Crystal record: Pd3Bi2O2 (R-3m)

This crystal was built from Pd3Bi2S2 (R-3m) by replacing S by O.

The geometry is from PBEsol (VASP, 520 eV cutoff) under symmetry constraints. Values from the machine-learned potential SevenNet-l3i5 follow a separate relaxation.

Computing times, on virtual CPUs of a shared server
Method | k-points | One run
PBEsol (VASP) | 8×8×8 | 3.6 min on 1 CPU
SevenNet-l3i5 | n/a | under 1 s on 1 CPU
One run is the wall time to compute the 7-atom cell from scratch, at fixed geometry with those k-points, plus any analysis of its bands, orbitals and charges, which differs between methods.

A machine-learned potential finds that this structure, once disturbed, distorts and gains at least 48 meV per atom. The density of states is a broadened average over interpolated bands, and can be 20% or more from the value at the Fermi level itself.

The crystal is trigonal (R-3m). Its primitive cell in POSCAR format:
Pd3Bi2O2
1.0
4.3191 1.708 2.9584
4.3191 -3.416 0
4.3191 1.708 -2.9584
O Pd Bi
2 3 2
Direct
0.7469 0.7469 0.7469
0.2531 0.2531 0.2531
0.5 0 0
0 0.5 0
0 0 0.5
0 0 0
0.5 0.5 0.5

Formation energy (eV/atom): PBEsol gives −0.267, SevenNet-l3i5 gives −0.244
Volume per atom (Å³): PBEsol gives 18.71, SevenNet-l3i5 gives 18.99
Bulk modulus (GPa): SevenNet-l3i5 gives 86
Density of states at E_F (states/eV per atom): PBEsol gives 0.56

It has no band gap in PBEsol, and the states at the Fermi level are mainly Pd d and Bi p.

At 0 K, SevenNet-l3i5 finds it unstable, with imaginary vibration at the zone centre (down to 55i cm⁻¹).